Relaxed structures: CsF2

Films of CsF2 with (001) faces were cut to different thicknesses. Each has the bulk's composition, and bare surfaces. The in-plane lattice was held at the bulk's, and all atoms relaxed.

The (001) surface of CsF2 (I4/mmm), 7.1 Å film, relaxed in r2SCAN:
6
Lattice="4.1763 0 0 0 4.1763 0 0 0 18.6063" pbc="T T F"
F 0 0 6.377
Cs 2.088 2.088 7.342
F 0 0 8.357
F 2.088 2.088 10.249
Cs 0 0 11.264
F 2.088 2.088 12.229

The (001) surface of CsF2 (I4/mmm), 7.1 Å film, relaxed in PBEsol:
6
Lattice="4.1508 0 0 0 4.1508 0 0 0 18.6063" pbc="T T F"
F 0 0 6.417
Cs 2.075 2.075 7.379
F 0 0 8.379
F 2.075 2.075 10.227
Cs 0 0 11.227
F 2.075 2.075 12.19

The (001) surface of CsF2 (I4/mmm), 7.1 Å film, relaxed in r2SCAN+SOC:
6
Lattice="4.168 0 0 0 4.168 0 0 0 18.6063" pbc="T T F"
F 0 0 6.379
Cs 2.084 2.084 7.345
F 0 0 8.36
F 2.084 2.084 10.246
Cs 0 0 11.262
F 2.084 2.084 12.227

The (001) surface of CsF2 (I4/mmm), 10.7 Å film, relaxed in r2SCAN:
9
Lattice="4.1763 0 0 0 4.1763 0 0 0 22.1639" pbc="T T F"
F 0 0 6.571
Cs 2.088 2.088 7.299
F 0 0 8.623
F 2.088 2.088 10.099
Cs 0 0 11.082
F 2.088 2.088 12.065
F 0 0 13.541
Cs 2.088 2.088 14.865
F 0 0 15.592

The (001) surface of CsF2 (I4/mmm), 10.7 Å film, relaxed in PBEsol:
9
Lattice="4.1508 0 0 0 4.1508 0 0 0 22.1639" pbc="T T F"
F 0 0 6.671
Cs 2.075 2.075 7.346
F 0 0 8.729
F 2.075 2.075 10.101
Cs 0 0 11.082
F 2.075 2.075 12.063
F 0 0 13.435
Cs 2.075 2.075 14.818
F 0 0 15.493

The (001) surface of CsF2 (I4/mmm), 10.7 Å film, relaxed in r2SCAN+SOC:
9
Lattice="4.168 0 0 0 4.168 0 0 0 22.1639" pbc="T T F"
F 0 0 6.589
Cs 2.084 2.084 7.304
F 0 0 8.647
F 2.084 2.084 10.092
Cs 0 0 11.082
F 2.084 2.084 12.072
F 0 0 13.517
Cs 2.084 2.084 14.86
F 0 0 15.575

The (001) surface of CsF2 (I4/mmm), 14.2 Å film, relaxed in r2SCAN:
12
Lattice="4.1763 0 0 0 4.1763 0 0 0 25.7215" pbc="T T F"
F 0 0 6.612
Cs 2.088 2.088 7.358
F 0 0 8.638
F 2.088 2.088 10.191
Cs 0 0 11.04
F 2.088 2.088 12.283
F 0 0 13.438
Cs 2.088 2.088 14.681
F 0 0 15.53
F 2.088 2.088 17.084
Cs 0 0 18.364
F 2.088 2.088 19.109

The (001) surface of CsF2 (I4/mmm), 14.2 Å film, relaxed in PBEsol:
12
Lattice="4.1508 0 0 0 4.1508 0 0 0 25.7215" pbc="T T F"
F 0 0 6.717
Cs 2.075 2.075 7.426
F 0 0 8.738
F 2.075 2.075 10.233
Cs 0 0 11.058
F 2.075 2.075 12.337
F 0 0 13.384
Cs 2.075 2.075 14.663
F 0 0 15.489
F 2.075 2.075 16.983
Cs 0 0 18.295
F 2.075 2.075 19.004

The (001) surface of CsF2 (I4/mmm), 14.2 Å film, relaxed in r2SCAN+SOC:
12
Lattice="4.168 0 0 0 4.168 0 0 0 25.7215" pbc="T T F"
F 0 0 6.628
Cs 2.084 2.084 7.36
F 0 0 8.659
F 2.084 2.084 10.195
Cs 0 0 11.039
F 2.084 2.084 12.305
F 0 0 13.417
Cs 2.084 2.084 14.683
F 0 0 15.527
F 2.084 2.084 17.062
Cs 0 0 18.361
F 2.084 2.084 19.094

The (001) surface of CsF2 (I4/mmm), 17.8 Å film, relaxed in r2SCAN:
15
Lattice="4.1763 0 0 0 4.1763 0 0 0 29.2791" pbc="T T F"
F 0 0 6.433
Cs 2.088 2.088 7.312
F 0 0 8.425
F 2.088 2.088 10.188
Cs 0 0 11.012
F 2.088 2.088 12.258
F 0 0 13.595
Cs 2.088 2.088 14.64
F 0 0 15.684
F 2.088 2.088 17.021
Cs 0 0 18.267
F 2.088 2.088 19.091
F 0 0 20.855
Cs 2.088 2.088 21.967
F 0 0 22.846

The (001) surface of CsF2 (I4/mmm), 17.8 Å film, relaxed in PBEsol:
15
Lattice="4.1508 0 0 0 4.1508 0 0 0 29.2791" pbc="T T F"
F 0 0 6.603
Cs 2.075 2.075 7.438
F 0 0 8.589
F 2.075 2.075 10.267
Cs 0 0 11.071
F 2.075 2.075 12.335
F 0 0 13.578
Cs 2.075 2.075 14.64
F 0 0 15.701
F 2.075 2.075 16.944
Cs 0 0 18.208
F 2.075 2.075 19.012
F 0 0 20.69
Cs 2.075 2.075 21.841
F 0 0 22.676

The (001) surface of CsF2 (I4/mmm), 17.8 Å film, relaxed in r2SCAN+SOC:
15
Lattice="4.168 0 0 0 4.168 0 0 0 29.2791" pbc="T T F"
F 0 0 6.452
Cs 2.084 2.084 7.323
F 0 0 8.447
F 2.084 2.084 10.197
Cs 0 0 11.015
F 2.084 2.084 12.28
F 0 0 13.585
Cs 2.084 2.084 14.64
F 0 0 15.694
F 2.084 2.084 16.999
Cs 0 0 18.264
F 2.084 2.084 19.082
F 0 0 20.832
Cs 2.084 2.084 21.956
F 0 0 22.827
